Computed properties of Mg4IrPdIn2 (P-6m2)

The starting structure is a calculated one from the Open Quantum Materials Database.

How was it computed?
Structure relaxed by r2SCAN in our DFT code. Also run on that structure: the hybrid HSE12 (our DFT code). Relaxed separately: PBEsol (our DFT code) and the machine-learned potential MACE-MPA-0.

Computing times, on virtual CPUs of a shared AMD EPYC server
Method | k-points | One run
r2SCAN (our DFT code) | 9×9×4 | 56 s on 1 CPU
r2SCAN (VASP) | 9×9×4 | not given
PBEsol (our DFT code) | 9×9×4 | 46 s on 1 CPU
OFR2 (VASP) | 9×9×4 | not given
HSE06 (our DFT code) | 9×9×4 | 1.8 min on 8 CPUs
HSE12 (our DFT code) | 9×9×4 | 66 s on 8 CPUs
MACE-MPA-0 | n/a | under 1 s on 1 CPU
One run is the wall time to compute the 8-atom cell from scratch, at fixed geometry with those k-points, plus any analysis of its bands, orbitals and charges, which differs between methods.

HSE12 tends to make a metal's bands too wide and its moments too large, so a GGA is often nearer to measurement. HSE12 is a refit of the screened hybrid HSE06, with more exact exchange. The density of states is a broadened average over interpolated bands, and can be 20% or more from the value at the Fermi level itself.

Where are the atoms?
data_Mg4IrPdIn2
_symmetry_space_group_name_H-M 'P-6m2'
_symmetry_Int_Tables_number 187
_cell_length_a 4.633
_cell_length_b 4.633
_cell_length_c 8.393
_cell_angle_alpha 90
_cell_angle_beta 90
_cell_angle_gamma 120
loop_
_atom_site_label
_atom_site_fract_x
_atom_site_fract_y
_atom_site_fract_z
Mg1 0.6667 0.3333 0.3239
Mg2 0 0 0.1684
Pd1 0 0 0.5
In1 0.3333 0.6667 0
In2 0.3333 0.6667 0.5
Ir1 0.6667 0.3333 0

What is known of its stability?
At 0 K, PBEsol finds no imaginary vibration at the zone centre, though MACE-MPA-0 finds a vibration that is very soft or unstable.

What does the calculation predict?
Property | r2SCAN | PBEsol | MACE-MPA-0 | HSE12
Formation energy (eV/atom) | −0.414 | −0.363 | −0.375 | n/a
Volume per atom (Å³) | 19.50 | 19.28 | 20.07 | n/a
Bulk modulus (GPa) | n/a | 85 | 72 | n/a
Density of states at E_F (states/eV per atom) | 0.48 | 0.49 | n/a | 0.40
Shear modulus (GPa) | n/a | 29 | 26 | n/a
Debye temperature from elasticity (K) | n/a | 257 | 245 | n/a
Highest phonon at Γ (cm⁻¹) | n/a | 301 | 287 | n/a

It has no band gap in r2SCAN. It has none in HSE06 or HSE12 either.